Relaxed structures: RbKO

In RbKO, every K atom was replaced by Na or Cs. Each began in the structure of RbKO, and the atoms and the lattice relaxed within its symmetry.

RbKO (R-3m), relaxed in PBEsol (Quantum ESPRESSO):
{"group": "R-3m", "cell": {"a": 4.559, "c": 23.018}, "sites": [["K", "6c", 0, 0, 0.372], ["O", "6c", 0, 0, 0.2553], ["Rb", "6c", 0, 0, 0.122]]}

RbKO (R-3m), relaxed in TPSS (VASP):
{"group": "R-3m", "cell": {"a": 4.647, "c": 23.692}, "sites": [["K", "6c", 0, 0, 0.3716], ["O", "6c", 0, 0, 0.2558], ["Rb", "6c", 0, 0, 0.1212]]}

RbKO (R-3m), relaxed in HSE06 (VASP):
{"group": "R-3m", "cell": {"a": 4.621, "c": 23.466}, "sites": [["K", "6c", 0, 0, 0.3717], ["O", "6c", 0, 0, 0.2555], ["Rb", "6c", 0, 0, 0.1215]]}

RbKO (R-3m), relaxed in AM05 (SIESTA):
{"group": "R-3m", "cell": {"a": 4.565, "c": 23.383}, "sites": [["K", "6c", 0, 0, 0.3714], ["O", "6c", 0, 0, 0.2559], ["Rb", "6c", 0, 0, 0.1216]]}

RbNaO (R-3m), relaxed in PBEsol (Quantum ESPRESSO) (doubtful: two programs disagree under PBEsol):
{"group": "R-3m", "cell": {"a": 3.996, "c": 29.558}, "sites": [["Na", "6c", 0, 0, 0.3597], ["O", "6c", 0, 0, 0.2795], ["Rb", "6c", 0, 0, 0.0998]]}

RbNaO (R-3m), relaxed in TPSS (VASP) (doubtful: it relaxed to a cell whose proportions differ from the given one's by over 8%):
{"group": "R-3m", "cell": {"a": 4.067, "c": 30.821}, "sites": [["Na", "6c", 0, 0, 0.3585], ["O", "6c", 0, 0, 0.2815], ["Rb", "6c", 0, 0, 0.096]]}

RbNaO (R-3m), relaxed in HSE06 (VASP):
{"group": "R-3m", "cell": {"a": 4.046, "c": 29.459}, "sites": [["Na", "6c", 0, 0, 0.3592], ["O", "6c", 0, 0, 0.2797], ["Rb", "6c", 0, 0, 0.099]]}

RbNaO (R-3m), relaxed in AM05 (SIESTA) (doubtful: it relaxed to a cell whose proportions differ from the given one's by over 8%):
{"group": "R-3m", "cell": {"a": 4.019, "c": 30.687}, "sites": [["Na", "6c", 0, 0, 0.3589], ["O", "6c", 0, 0, 0.2812], ["Rb", "6c", 0, 0, 0.0967]]}
